Relaxed structures: AuSn2Bi

Films of AuSn2Bi with (11-20) faces were cut to different thicknesses. Each has the bulk's composition, and bare surfaces. Indices refer to the conventional cell of the ordered crystal (R3m). The in-plane lattice was held at the bulk's, and all atoms relaxed.

AuSn2Bi (R3m), relaxed in PBEsol (VASP):
{"group": "R3m", "cell": {"a": 4.253, "c": 20.436}, "sites": [["Au", "3a", 0, 0, 0.9999], ["Bi", "3a", 0, 0, 0.8344], ["Sn", "3a", 0, 0, 0.3994], ["Sn", "3a", 0, 0, 0.5987]]}

The (11-20) surface of AuSn2Bi (R3m), 4.3 Å film, relaxed in r2SCAN (VASP):
8
Lattice="7.3073 0.0013 0 -2.5195 6.9898 0 0 0 15.1266" pbc="T T F"
Bi 3.182 3.235 5.949
Sn 4.82 0.648 6.257
Sn -0.224 5.717 7.241
Au 5.853 3.212 7.313
Au 4.593 6.707 7.814
Sn 1.036 2.222 7.886
Sn 3.56 4.143 8.87
Bi 1.922 6.729 9.177

The (11-20) surface of AuSn2Bi (R3m), 4.3 Å film, relaxed in PBEsol (VASP):
8
Lattice="7.2411 -0.0002 0 -2.4981 6.9304 0 0 0 15.1266" pbc="T T F"
Bi 3.157 3.336 5.971
Sn 4.747 0.678 6.246
Sn -0.18 5.576 7.279
Au 5.781 3.108 7.404
Au 4.532 6.573 7.722
Sn 1.069 2.111 7.848
Sn 3.498 4.144 8.88
Bi 1.908 6.801 9.156

The (11-20) surface of AuSn2Bi (R3m), 6.4 Å film, relaxed in r2SCAN (VASP):
12
Lattice="7.3073 0.0013 0 -2.5195 6.9898 0 0 0 17.2532" pbc="T T F"
Bi 2.591 2.218 6.128
Sn -0.97 6.383 6.689
Sn 5.321 1.346 6.984
Au -0.571 3.682 6.969
Sn 1.062 2.172 8.627
Sn 4.31 3.791 8.627
Bi 1.257 5.528 8.627
Au 4.389 6.669 8.627
Sn 5.321 1.346 10.269
Au -0.571 3.682 10.284
Sn -0.97 6.383 10.564
Bi 2.591 2.218 11.125

The (11-20) surface of AuSn2Bi (R3m), 6.4 Å film, relaxed in PBEsol (VASP):
12
Lattice="7.2411 -0.0002 0 -2.4981 6.9304 0 0 0 17.2532" pbc="T T F"
Bi 2.486 2.388 6.196
Sn -0.898 6.345 6.726
Sn 5.227 1.303 6.983
Au -0.498 3.626 6.987
Sn 0.969 1.967 8.627
Sn 4.29 3.733 8.627
Bi 1.344 5.504 8.627
Au 4.298 6.502 8.627
Sn 5.227 1.303 10.27
Au -0.498 3.626 10.266
Sn -0.898 6.345 10.527
Bi 2.486 2.388 11.057

The (11-20) surface of AuSn2Bi (R3m), 8.5 Å film, relaxed in r2SCAN (VASP):
16
Lattice="7.3073 0.0013 0 -2.5195 6.9898 0 0 0 19.3797" pbc="T T F"
Sn -1.457 6.326 6.134
Sn 6.003 1.398 6.239
Bi 2.847 1.876 6.683
Au -0.505 3.938 7.052
Bi 1.306 6.263 8.032
Sn 4.377 3.907 8.524
Au 4.322 6.659 8.477
Sn 0.543 2.245 8.948
Sn -0.716 5.739 10.432
Sn 5.637 0.412 10.856
Au 5.582 3.165 10.903
Bi 2.565 2.768 11.347
Au 0.755 0.443 12.328
Bi 1.587 5.371 12.697
Sn 4.744 4.893 13.14
Sn -0.198 2.831 13.246

The (11-20) surface of AuSn2Bi (R3m), 8.5 Å film, relaxed in PBEsol (VASP):
16
Lattice="7.2411 -0.0002 0 -2.4981 6.9304 0 0 0 19.3797" pbc="T T F"
Sn -1.456 6.261 6.171
Sn 5.929 1.431 6.334
Bi 2.762 1.858 6.674
Au -0.432 3.93 7.127
Bi 1.348 6.203 8.021
Sn 4.302 3.828 8.507
Au 4.289 6.586 8.503
Sn 0.529 2.231 9.057
Sn -0.72 5.697 10.322
Sn 5.551 0.362 10.873
Au 5.539 3.121 10.877
Bi 2.598 2.738 11.359
Au 0.817 0.465 12.253
Bi 1.513 5.324 12.705
Sn 4.68 4.896 13.046
Sn -0.207 2.796 13.209
